Ag3Co3CrO8 (R-3m)

The starting structure is that of Li3Fe3NiO8 (R-3m), with Fe replaced by Co, Li replaced by Ag, and Ni replaced by Cr.

Method
VASP relaxed the atoms and the lattice in PBE+U, with PBE PAW potentials (O, Cr_pv, Co, Ag), a 520 eV cutoff, Gaussian smearing of 0.05 eV, U = 3.7 eV on Cr d, U = 3.32 eV on Co d and 5×5×5 k-points along the computed cell's own vectors. r2SCAN was run once at that geometry, with no U, from the same starting spins. Its potential for Cr has the 3p shell in the core. The spins are collinear and spin–orbit coupling is left out, so no moment has an orbital part. An atom's moment is the part within a sphere round it, so the atoms' moments needn't add up to the cell's. In a test, such moments on V to Ni lay typically 0.2 to 0.4 μB from measured ordered moments.

Computing times, on virtual CPUs of a shared server
Method | k-points | Work | Runs | Total CPU time
PBE+U (VASP) | 5×5×5 | 1 cell of 15 atoms, relaxed | 25 | 27 h
r2SCAN (VASP) | 5×5×5 | 1 cell of 15 atoms, fixed geometry | 1 | 2.3 h
A total includes any relaxation, mostly from another method's geometry, and further runs for band edges, spin states, other properties or references, whose cells and meshes can differ.

A machine-learned potential finds that the relaxed structure, once disturbed, distorts and gains about 108 meV per atom or more. The atoms moved far, or the cell changed much in shape, as it relaxed. So its bonds may not be those of the starting structure. The PBE+U formation energy is against the pure elements, each relaxed by the same method but with no U on Cr or Co. It includes the fitted corrections of Wang et al. (2021) that the Materials Project uses: −0.687 eV for each O, −1.999 eV for each Cr and −1.638 eV for each Co. In a test on known compounds, such values lay typically 0.05 eV per atom from measured enthalpies, and over 0.18 in one case of ten. It doesn't show whether the crystal is stable against other compounds.

Structure
The crystal is trigonal, R-3m (No. 166, hexagonal axes), with a = 5.749 Å, c = 17.759 Å. These and the sites are of the conventional cell, and the computed one has 15 atoms.

Element | Site | Position | Spin moment in PBE+U (μB) | Spin moment in r2SCAN (μB)
O | 6c | 0, 0, 0.2780 | −0.01 | −0.02
O | 18h | 0.1665, 0.3330, 0.0566 | −0.03 | −0.01
Cr | 3a | 0, 0, 0 | 2.11 | 2.42
Co | 9e | 0, 1/2, 0 | 0.01 | 0.08
Ag | 9d | 0, 1/2, 1/2 | 0.00 | 0.00

Results
Net spin moment of the 15-atom cell: PBE+U gives 2.00 μB, r2SCAN gives 2.63 μB
Formation energy: PBE+U gives −1.100 eV/atom
Volume: PBE+U gives 11.30 Å³ per atom

In PBE+U the state given has parallel spins, and a gap at the computed k-points. Its spins started with sizes of 4 μB on Cr and 0.6 μB on Co. The crystal was relaxed from a start with parallel spins. No other order was tried, so the true one is left open. The same was done from high starting moments on Co, which ended 4 meV per atom higher, with up to 2.0 μB on Co. The relaxation kept the symmetry of the atoms and their starting spins. Any distortions of under 0.02 Å were then averaged out. r2SCAN reached another spin state than PBE+U did.